Magnetic moments of KBa4V3O12 (Im-3m)

The starting structure is that of NaBa4Bi3O12 (Im-3m), with Bi replaced by V, and Na replaced by K.

VASP relaxed the atoms and the lattice in PBE+U, with PBE PAW potentials (O, K_sv, V_pv, Ba_sv_GW), a 520 eV cutoff, Gaussian smearing of 0.05 eV, U = 3.25 eV on V d and 4×4×4 k-points along the computed cell's own vectors. r2SCAN was run once at that geometry, with no U, from the same starting spins. The spins are collinear and spin–orbit coupling is left out, so no moment has an orbital part. An atom's moment is the part within a sphere round it, so the atoms' moments needn't add up to the cell's.

Computing times, on virtual CPUs of a shared server
Method | k-points | Work | Runs | Total CPU time
PBE+U (VASP) | 4×4×4 | 1 cell of 20 atoms, relaxed | 3 | 50 min
r2SCAN (VASP) | 4×4×4 | 1 cell of 20 atoms, fixed geometry | 1 | 33 min
A total includes any relaxation, mostly from another method's geometry, and further runs for band edges, spin states, other properties or references, whose cells and meshes can differ.

A machine-learned potential finds that the relaxed structure, once disturbed, distorts and gains about 156 meV per atom or more. The PBE+U formation energy is against the pure elements, each relaxed by the same method but with no U on V. It includes the fitted corrections of Wang et al. (2021) that the Materials Project uses: −0.687 eV for each O and −1.700 eV for each V. In a test on known compounds, such values lay typically 0.05 eV per atom from measured enthalpies, and over 0.18 in one case of ten. It doesn't show whether the crystal is stable against other compounds.

Net spin moment of the 20-atom cell: PBE+U gives 0.00 μB, r2SCAN gives 0.00 μB
Formation energy: PBE+U gives −2.673 eV/atom
Volume: PBE+U gives 14.12 Å³ per atom

In PBE+U the state given has no atom with a moment of 0.1 μB or more, and a gap at the computed k-points. Its spins started with sizes of 3 μB on V. The crystal was first relaxed from a start with parallel spins, and one other pattern of signs was then tried at that geometry. That ended with much the same moments as the first. An order that wasn't tried may lie lower. The relaxation kept the symmetry of the atoms and their starting spins. Any distortions of under 0.02 Å were then averaged out.

The crystal is cubic (Im-3m). Its 20-atom cell in extended XYZ format, in Å:
20
Lattice="-4.1334 4.1334 4.1334 4.1334 -4.1334 4.1334 4.1334 4.1334 -4.1334" pbc="T T T"
O 0 0 5.897
O 4.133 2.067 0
O 0 2.37 0
O 2.067 0 4.133
O 0 4.133 2.067
O 0 2.067 4.133
O 5.897 0 0
O 2.37 0 0
O 0 0 2.37
O 4.133 0 2.067
O 2.067 4.133 0
O 0 5.897 0
K 0 0 0
V 0 4.133 0
V 0 0 4.133
V 4.133 0 0
Ba 2.067 -2.067 2.067
Ba -2.067 2.067 2.067
Ba 2.067 2.067 2.067
Ba 2.067 2.067 -2.067

Spin moments in μB, in the same order of atoms:
PBE+U: 0.00 0.00 0.00 0.00 0.00 0.00 0.00 0.00 0.00 0.00 0.00 0.00 0.00 0.00 0.00 0.00 0.00 0.00 0.00 0.00
r2SCAN: 0.00 0.00 0.00 0.00 0.00 0.00 0.00 0.00 0.00 0.00 0.00 0.00 0.00 0.00 0.00 0.00 0.00 0.00 0.00 0.00